Computed properties of CuGeSTe (R3m)

CuGeSTe was derived from SnGeSTe (R3m; itself made from GeTe by substitution) by replacing Sn by Cu.

VASP relaxed the cell in PBEsol, with PBE PAW potentials (S, Cu, Ge_d, Te), a 500 eV cutoff, Gaussian smearing of 0.1 eV. A copy was also relaxed with the machine-learned potential PET-OMat-S.

Computing times, on virtual CPUs of a shared server
Method | k-points | One run
PBEsol (VASP) | 11×11×11 | 2.5 min on 1 CPU
PET-OMat-S | n/a | under 1 s on 1 CPU
One run is the wall time to compute the 4-atom cell from scratch, at fixed geometry with those k-points, plus any analysis of its bands, orbitals and charges, which differs between methods.

A machine-learned potential finds that this structure, once disturbed, distorts and gains at least 56 meV per atom. The density of states is a broadened average over interpolated bands, and can be 20% or more from the value at the Fermi level itself. The formation energy's elemental references include the S8 molecule. The Fermi velocity is from interpolated bands, which at times puts it 10 to 20% too low.

The crystal is trigonal (R3m). Its primitive cell in JSON:
{"lattice_angstrom": [[-1.8767, 3.2505, 0.0], [-1.8767, -3.2505, 0.0], [1.8767, 1.0835, 6.2074]], "species": ["S", "Ge", "Cu", "Te"], "fractional": [[0.7349, 0.4699, 0.2048], [0.4856, 0.9712, 0.4567], [0.0091, 0.0182, 0.0274], [0.2494, 0.4987, 0.7481]]}

Formation energy (eV/atom): PBEsol gives −0.095, PET-OMat-S gives −0.043
Volume per atom (Å³): PBEsol gives 18.93, PET-OMat-S gives 19.99
Bulk modulus (GPa): PET-OMat-S gives 67
Density of states at E_F (states/eV per atom): PBEsol gives 0.40
Mean Fermi velocity (10⁵ m/s): PBEsol gives 7.0

It has no band gap in PBEsol.

At 0 K, PET-OMat-S finds it unstable, with imaginary vibration in a supercell of 32 atoms (down to 75i cm⁻¹).